SnWO5 (C2)

SnWO5 was modelled from HfWO5 (C2; itself made from Ta2O5 by substitution) by replacing Hf by Sn.

VASP relaxed the cell in r2SCAN, with PBE PAW potentials (O, Sn_d, W_sv), a 520 eV cutoff, Gaussian smearing of 0.02 eV. That geometry also served for the hybrid HSE06 (VASP). A copy was also relaxed with PBEsol (Quantum ESPRESSO).

Computing times, on virtual CPUs of a shared AMD EPYC server
Method | k-points | One run
r2SCAN (VASP) | 5×5×5 | not given
r2SCAN (GPAW) | 5×5×5 | 20 min on 8 CPUs
PBEsol (Quantum ESPRESSO) | 5×5×5 | not given
mBJ (VASP) | 5×5×5 | not given
HSE06 (VASP) | 3×3×3 | not given
One run is the wall time to compute the 14-atom cell from scratch, at fixed geometry with those k-points, plus any analysis of its bands, orbitals and charges, which differs between methods.

Spin-orbit coupling is left out of the properties listed below, though the crystal holds W.

The crystal is monoclinic (C2). Its primitive cell in POSCAR format:
SnWO5
1.0
2.4227 1.4636 6.1938
-2.4227 1.4636 6.1938
0 -5.5637 0.0042
O Sn W
10 2 2
Direct
0.9088 0.0912 0
0.0744 0.9256 0.5
0.3501 0.4365 0.7915
0.5635 0.6499 0.2085
0.687 0.5295 0.7345
0.4705 0.313 0.2655
0.8631 0.725 0.1066
0.275 0.1369 0.8934
0.1277 0.2843 0.362
0.7157 0.8723 0.638
0.0962 0.6198 0.4681
0.3802 0.9038 0.5319
0.8815 0.3937 0.0275
0.6063 0.1185 0.9725

At 0 K, the machine-learned potential PET-OMat-S+D3(BJ) finds no imaginary vibration at the zone centre.

Property | r2SCAN | HSE06 | PBEsol
Band gap (eV) | 2.69 | 3.68 | 2.39
Formation energy (eV/atom) | −2.032 | n/a | −1.891
Volume per atom (Å³) | 11.93 | n/a | 11.88
Harmonic-mean electron mass (m_e) | 1.298 | n/a | 1.220
Harmonic-mean hole mass (m_e) | 3.12 | n/a | 3.03

In r2SCAN the gap is indirect; the valence edge is mainly O p; the conduction edge is mainly W d. mBJ in the program VASP disagrees on the harmonic-mean hole mass, giving 4.34 m_e.